Relaxed structures: MoO3

In MoO3, one Mo atom in 8 (4-fold site) was replaced by Si, P or Ca. All runs used one cell of 32 atoms, in which the atoms and the lattice relaxed.

Si substituting for Mo (4-fold site) in MoO3 (P21/c), 1 in 8, spin-polarized, relaxed in r2SCAN:
32
Lattice="7.2077 0.0419 -0.0273 0.0435 7.4324 0.0341 0.1202 0.0352 7.7259" pbc="T T T"
O 5.344 0.296 -0.005
O 1.433 3.889 0.042
O 1.881 0.087 0.103
O 3.594 3.705 1.469
Mo 5.409 3.521 1.59
O 5.499 5.554 1.632
O 1.844 1.824 1.823
O 0.081 0.085 1.939
Si 1.835 0.088 1.865
O 3.578 0.074 2.039
O 1.865 5.745 1.987
O 5.409 1.88 2.212
Mo 1.83 3.968 2.21
Mo 5.497 7.251 2.212
O 7.262 3.748 2.27
O 1.775 0.13 3.766
O 5.099 3.986 3.82
O 2.244 3.802 3.872
O 5.556 7.019 3.922
O 5.822 1.863 5.378
Mo 5.588 3.593 5.424
O 7.309 4.156 5.419
Mo 1.921 0.287 5.5
O 3.709 0.421 5.637
O 1.509 1.967 5.797
O 2.294 5.694 5.864
O 0.159 7.08 5.923
O 3.703 3.399 6.141
Mo 1.996 3.976 6.108
Mo 5.578 7.256 6.115
O 5.18 5.549 6.196
O 5.933 3.359 7.66

Si substituting for Mo (4-fold site) in MoO3 (P21/c), 1 in 8, spin-polarized, relaxed in PBEsol:
32
Lattice="7.2744 0.0264 -0.0434 0.0278 7.4208 0.0134 0.1037 0.014 7.5981" pbc="T T T"
O 5.462 0.286 0.003
O 1.454 3.824 0.024
O 1.831 0.165 0.105
O 3.623 3.714 1.437
Mo 5.411 3.511 1.561
O 5.538 5.521 1.569
Si 1.841 0.088 1.841
O 1.853 1.817 1.813
O 0.071 0.016 1.944
O 1.848 5.689 1.935
O 3.638 7.403 1.937
Mo 1.785 3.899 2.12
Mo 5.51 7.232 2.106
O 5.436 1.842 2.151
O 7.279 3.743 2.204
O 1.856 0.111 3.702
O 5.133 3.956 3.721
O 2.217 3.736 3.804
O 5.52 7.049 3.846
O 5.856 1.83 5.289
Mo 5.653 3.576 5.333
O 0.089 4.091 5.337
Mo 1.951 0.27 5.464
O 3.731 0.403 5.644
O 1.516 1.963 5.664
O 2.28 5.672 5.759
O 0.148 7.072 5.777
Mo 5.633 7.237 5.948
O 3.73 3.395 6.01
Mo 2.026 3.933 5.951
O 5.235 5.524 6.038
O 5.937 3.351 7.488

P substituting for Mo (4-fold site) in MoO3 (P21/c), 1 in 8, spin-polarized, relaxed in r2SCAN:
32
Lattice="7.143 0.0227 0.0671 0.0223 7.5949 -0.102 0.2273 -0.1068 7.9236" pbc="T T T"
O 1.531 4.342 0.019
O 5.677 0.087 0.099
P 1.771 0.503 1.336
O 2.045 1.968 1.411
Mo 5.363 3.399 1.678
O 5.718 5.709 1.7
O 3.026 7.284 1.708
O 3.637 4.075 1.816
O 5.036 1.664 2.005
Mo 5.787 7.381 2.115
O 0.417 0.26 2.173
O 7.108 3.4 2.204
Mo 1.832 3.894 2.411
O 1.392 5.49 2.662
O 5.395 7.319 3.772
O 5.229 3.769 3.934
O 2.128 3.366 4.023
O 2.33 0.494 4.094
O 0.225 7.232 5.535
Mo 5.522 3.467 5.604
Mo 2.001 0.293 5.727
O 5.829 1.756 5.67
O 2.315 5.7 5.701
O 7.301 4.05 5.761
O 5.289 5.586 6.135
O 3.754 3.441 6.218
Mo 5.616 7.286 6.227
O 3.839 0.255 6.261
O 1.637 1.921 6.257
Mo 1.967 4.077 6.251
O 1.767 7.36 7.807
O 5.798 3.348 7.904

P substituting for Mo (4-fold site) in MoO3 (P21/c), 1 in 8, spin-polarized, relaxed in PBEsol:
32
Lattice="7.189 0.0178 0.0203 0.0176 7.589 -0.0729 0.177 -0.0765 7.911" pbc="T T T"
O 1.619 4.275 0.03
O 5.655 7.504 -0.009
P 1.811 0.474 1.354
O 2.042 1.962 1.444
Mo 5.399 3.453 1.648
O 5.125 1.682 1.842
O 5.713 5.682 1.839
O 3.077 7.315 1.785
O 3.65 4.026 1.866
O 0.39 0.231 2.124
O 7.166 3.42 2.109
Mo 5.796 7.4 2.1
Mo 1.827 3.895 2.389
O 1.423 5.516 2.563
O 5.443 7.479 3.779
O 5.313 3.636 3.885
O 2.048 3.421 4.041
O 2.195 0.529 4.08
Mo 5.534 3.48 5.595
O 0.169 7.257 5.619
Mo 1.957 0.307 5.732
O 2.248 5.733 5.721
O 5.826 1.766 5.803
O 7.308 4.053 5.761
O 5.261 5.585 5.935
O 3.733 3.476 6.12
O 3.806 0.256 6.181
Mo 1.948 4.078 6.23
Mo 5.585 7.284 6.172
O 1.624 1.952 6.261
O 1.745 7.399 7.811
O 5.719 3.547 7.851

P substituting for Mo (4-fold site) in MoO3 (P21/c), 1 in 8, spin-polarized, relaxed in HSE06 (doubtful):
32
Lattice="7.1816 0.0008 -0.0174 0.0008 7.6808 -0.1824 0.1317 -0.187 8.3147" pbc="T T T"
O 5.593 7.61 -0.17
O 1.8 4.379 -0.109
O 5.307 3.565 -0.032
P 1.75 0.553 1.331
O 1.97 2.017 1.519
Mo 5.337 3.4 1.641
O 5.613 5.791 1.69
O 2.985 7.433 1.67
O 5.128 1.64 1.87
O 7.089 3.528 2.017
Mo 5.79 7.455 2.005
O 0.417 0.189 2.1
O 3.663 3.972 2.148
Mo 1.791 3.88 2.531
O 1.46 5.501 2.627
O 5.468 7.506 3.644
O 5.47 3.513 4.116
O 1.823 3.408 4.158
O 2.11 0.344 4.354
Mo 5.494 3.377 5.801
O 7.276 7.41 5.859
Mo 1.937 0.23 5.999
O 2.054 5.704 5.974
O 5.653 1.681 6.079
O 3.697 3.562 6.19
O 7.255 3.856 6.213
O 5.364 5.562 6.175
O 3.787 0.017 6.388
Mo 5.545 7.251 6.445
O 1.762 1.883 6.484
Mo 1.906 4.069 6.53
O 1.782 -0.185 8.258
